Relaxed structures: CrAl

Films of CrAl with (010) faces were cut to different thicknesses. Each has the bulk's composition, and bare surfaces. Indices refer to the conventional cell of the ordered crystal (Pnma). On the cubic axes of the simpler crystal in which Al and Cr aren't told apart, (010) is of the type {110}. The in-plane lattice was held at the bulk's, and all atoms relaxed.

The (010) surface of CrAl (Pnma), 4.1 Å film, spin-polarized, relaxed in PBEsol (doubtful):
16
Lattice="5.7901 0 0 0 8.4798 0 0 0 15.0645" pbc="T T F"
Al 0.099 3.16 6.206
Al 2.796 7.4 6.206
Al 4.271 1.049 6.382
Al 4.414 5.289 6.382
Cr 2.863 3.191 6.568
Cr 0.032 7.431 6.568
Cr 1.318 0.995 6.755
Cr 1.577 5.235 6.755
Cr 4.213 3.245 8.31
Cr 4.472 7.485 8.31
Cr 5.758 1.049 8.497
Cr 2.927 5.289 8.497
Al 1.376 3.191 8.682
Al 1.519 7.431 8.682
Al 2.994 1.08 8.859
Al 5.691 5.32 8.859

The (010) surface of CrAl (Pnma), 8.3 Å film, spin-polarized, relaxed in PBEsol (doubtful):
32
Lattice="5.7901 0 0 0 8.4798 0 0 0 19.1936" pbc="T T F"
Al 0.048 3.214 6.21
Al 2.847 7.454 6.21
Al 4.352 1.083 6.315
Al 4.333 5.323 6.315
Cr 1.312 1.053 6.642
Cr 2.901 3.207 6.586
Cr 1.583 5.293 6.642
Cr 5.784 7.447 6.586
Al 2.924 1.209 8.546
Al 1.379 3.285 8.524
Cr 4.264 3.309 8.529
Al 5.761 5.449 8.546
Al 1.516 7.525 8.524
Cr 4.422 7.549 8.529
Cr 0.001 1.123 8.56
Cr 2.894 5.363 8.56
Al 0.029 3.031 10.648
Cr 2.896 3.117 10.634
Al 2.866 7.271 10.648
Cr 5.789 7.357 10.634
Cr 1.369 0.931 10.664
Al 4.274 0.955 10.67
Cr 1.527 5.171 10.664
Al 4.411 5.195 10.67
Cr 0.006 1.033 12.608
Cr 4.207 3.187 12.552
Cr 2.889 5.273 12.608
Cr 4.478 7.427 12.552
Al 1.457 3.156 12.879
Al 1.438 7.396 12.879
Al 2.943 1.026 12.983
Al 5.742 5.266 12.983
